Relaxed structures: TiTaGe2Si2

In TiTaGe2Si2, every Ti atom was replaced by V, Zr or Hf. Each began in the structure of TiTaGe2Si2, and the atoms and the lattice relaxed within its symmetry.

TiTaGe2Si2 (C2), relaxed in PBE (GPAW):
{"group": "C2", "cell": {"a": 4.929, "b": 8.534, "c": 5.023, "beta": 119.25}, "sites": [["Ge", "2a", 0, 0.1595, 0], ["Ge", "2b", 0, 0.5851, 0.5], ["Si", "2a", 0, 0.8453, 0], ["Si", "2b", 0, 0.9106, 0.5], ["Ta", "2b", 0, 0.2525, 0.5], ["Ti", "2a", 0, 0.4971, 0]]}

TiTaGe2Si2 (C2), relaxed in vdW-DF-cx (SIESTA):
{"group": "C2", "cell": {"a": 4.913, "b": 8.485, "c": 5.011, "beta": 119.23}, "sites": [["Ge", "2a", 0, 0.1604, 0], ["Ge", "2b", 0, 0.5844, 0.5], ["Si", "2a", 0, 0.8445, 0], ["Si", "2b", 0, 0.911, 0.5], ["Ta", "2b", 0, 0.2523, 0.5], ["Ti", "2a", 0, 0.4975, 0]]}

VTaGe2Si2 (C2), relaxed in PBE (GPAW):
{"group": "C2", "cell": {"a": 4.8, "b": 8.553, "c": 4.961, "beta": 118.74}, "sites": [["Ge", "2a", 0, 0.1581, 0], ["Ge", "2b", 0, 0.5866, 0.5], ["Si", "2a", 0, 0.8493, 0], ["Si", "2b", 0, 0.9078, 0.5], ["Ta", "2b", 0, 0.2533, 0.5], ["V", "2a", 0, 0.4949, 0]]}

VTaGe2Si2 (C2), relaxed in vdW-DF-cx (SIESTA):
{"group": "C2", "cell": {"a": 4.786, "b": 8.47, "c": 4.953, "beta": 118.69}, "sites": [["Ge", "2a", 0, 0.159, 0], ["Ge", "2b", 0, 0.5861, 0.5], ["Si", "2a", 0, 0.8475, 0], ["Si", "2b", 0, 0.909, 0.5], ["Ta", "2b", 0, 0.2533, 0.5], ["V", "2a", 0, 0.4951, 0]]}

ZrTaGe2Si2 (C2), relaxed in PBEsol (VASP):
{"group": "C2", "cell": {"a": 5.012, "b": 8.593, "c": 5.091, "beta": 119.48}, "sites": [["Ge", "2a", 0, 0.1582, 0], ["Ge", "2b", 0, 0.5896, 0.5], ["Si", "2a", 0, 0.8453, 0], ["Si", "2b", 0, 0.9062, 0.5], ["Ta", "2b", 0, 0.2523, 0.5], ["Zr", "2a", 0, 0.4984, 0]]}

ZrTaGe2Si2 (C2), relaxed in PBE (GPAW):
{"group": "C2", "cell": {"a": 5.065, "b": 8.704, "c": 5.133, "beta": 119.51}, "sites": [["Ge", "2a", 0, 0.1579, 0], ["Ge", "2b", 0, 0.5898, 0.5], ["Si", "2a", 0, 0.8455, 0], ["Si", "2b", 0, 0.906, 0.5], ["Ta", "2b", 0, 0.2528, 0.5], ["Zr", "2a", 0, 0.498, 0]]}

ZrTaGe2Si2 (C2), relaxed in vdW-DF-cx (SIESTA):
{"group": "C2", "cell": {"a": 5.049, "b": 8.654, "c": 5.121, "beta": 119.51}, "sites": [["Ge", "2a", 0, 0.1586, 0], ["Ge", "2b", 0, 0.5893, 0.5], ["Si", "2a", 0, 0.8447, 0], ["Si", "2b", 0, 0.9067, 0.5], ["Ta", "2b", 0, 0.2524, 0.5], ["Zr", "2a", 0, 0.4983, 0]]}

HfTaGe2Si2 (C2), relaxed in PBEsol (VASP):
{"group": "C2", "cell": {"a": 4.989, "b": 8.557, "c": 5.07, "beta": 119.4}, "sites": [["Ge", "2a", 0, 0.158, 0], ["Ge", "2b", 0, 0.5892, 0.5], ["Hf", "2a", 0, 0.498, 0], ["Si", "2a", 0, 0.8453, 0], ["Si", "2b", 0, 0.9069, 0.5], ["Ta", "2b", 0, 0.2524, 0.5]]}

HfTaGe2Si2 (C2), relaxed in PBE (GPAW):
{"group": "C2", "cell": {"a": 5.05, "b": 8.682, "c": 5.119, "beta": 119.43}, "sites": [["Ge", "2a", 0, 0.1575, 0], ["Ge", "2b", 0, 0.5901, 0.5], ["Hf", "2a", 0, 0.4975, 0], ["Si", "2a", 0, 0.8455, 0], ["Si", "2b", 0, 0.9065, 0.5], ["Ta", "2b", 0, 0.253, 0.5]]}

HfTaGe2Si2 (C2), relaxed in vdW-DF-cx (SIESTA):
{"group": "C2", "cell": {"a": 5.031, "b": 8.625, "c": 5.102, "beta": 119.45}, "sites": [["Ge", "2a", 0, 0.1584, 0], ["Ge", "2b", 0, 0.5892, 0.5], ["Hf", "2a", 0, 0.4977, 0], ["Si", "2a", 0, 0.8447, 0], ["Si", "2b", 0, 0.9074, 0.5], ["Ta", "2b", 0, 0.2527, 0.5]]}

HfTaGe2Si2 (C2), held on the lattice of TiTaGe2Si2, relaxed in PBEsol (VASP):
{"group": "C2", "cell": {"a": 4.873, "b": 8.417, "c": 4.979, "beta": 119.23}, "sites": [["Ge", "2a", 0, 0.1582, 0], ["Ge", "2b", 0, 0.5893, 0.5], ["Hf", "2a", 0, 0.4982, 0], ["Si", "2a", 0, 0.8451, 0], ["Si", "2b", 0, 0.9069, 0.5], ["Ta", "2b", 0, 0.2523, 0.5]]}

HfTaGe2Si2 (C2), held on the lattice of TiTaGe2Si2, relaxed in PBE (GPAW):
{"group": "C2", "cell": {"a": 4.93, "b": 8.533, "c": 5.023, "beta": 119.26}, "sites": [["Ge", "2a", 0, 0.1577, 0], ["Ge", "2b", 0, 0.5902, 0.5], ["Hf", "2a", 0, 0.4976, 0], ["Si", "2a", 0, 0.8452, 0], ["Si", "2b", 0, 0.9065, 0.5], ["Ta", "2b", 0, 0.2529, 0.5]]}

HfTaGe2Si2 (C2), held on the lattice of TiTaGe2Si2, relaxed in vdW-DF-cx (SIESTA):
{"group": "C2", "cell": {"a": 4.913, "b": 8.485, "c": 5.011, "beta": 119.23}, "sites": [["Ge", "2a", 0, 0.1587, 0], ["Ge", "2b", 0, 0.5892, 0.5], ["Hf", "2a", 0, 0.4978, 0], ["Si", "2a", 0, 0.8447, 0], ["Si", "2b", 0, 0.9071, 0.5], ["Ta", "2b", 0, 0.2525, 0.5]]}
